Relaxed structures: PdNiSi2

Biaxial strain was applied to PdNiSi2 in the (010) plane. Positive strain is tensile. Indices refer to the conventional cell of the ordered crystal (Pmn21). The atoms and the rest of the lattice relaxed, so that the only stress is the imposed one.

PdNiSi2 (Pmn21), -1% biaxial strain in the (010) plane, relaxed in LDA (VASP):
{"group": "Pmn2_1", "cell": {"a": 3.357, "b": 5.38, "c": 5.715}, "sites": [["Ni", "2a", 0, 0.2561, 0.6922], ["Pd", "2a", 0, 0.7619, 0.8165], ["Si", "2a", 0, 0.4318, 0.0765], ["Si", "2a", 0, 0.9184, 0.4148]]}

PdNiSi2 (Pmn21), +1% biaxial strain in the (010) plane, relaxed in LDA (VASP):
{"group": "Pmn2_1", "cell": {"a": 3.425, "b": 5.283, "c": 5.831}, "sites": [["Ni", "2a", 0, 0.2557, 0.6929], ["Pd", "2a", 0, 0.7608, 0.8136], ["Si", "2a", 0, 0.4338, 0.079], ["Si", "2a", 0, 0.9192, 0.4145]]}

PdNiSi2 (Pmn21), +2% biaxial strain in the (010) plane, relaxed in LDA (VASP):
{"group": "Pmn2_1", "cell": {"a": 3.459, "b": 5.238, "c": 5.889}, "sites": [["Ni", "2a", 0, 0.2555, 0.6934], ["Pd", "2a", 0, 0.7603, 0.812], ["Si", "2a", 0, 0.4351, 0.0803], ["Si", "2a", 0, 0.9196, 0.4144]]}

PdNiSi2 (Pmn21), +2% biaxial strain in the (010) plane, other dimensions held, relaxed in LDA (VASP):
{"group": "Pmn2_1", "cell": {"a": 3.459, "b": 5.328, "c": 5.889}, "sites": [["Ni", "2a", 0, 0.2541, 0.6943], ["Pd", "2a", 0, 0.7593, 0.8119], ["Si", "2a", 0, 0.4354, 0.079], ["Si", "2a", 0, 0.9215, 0.4148]]}
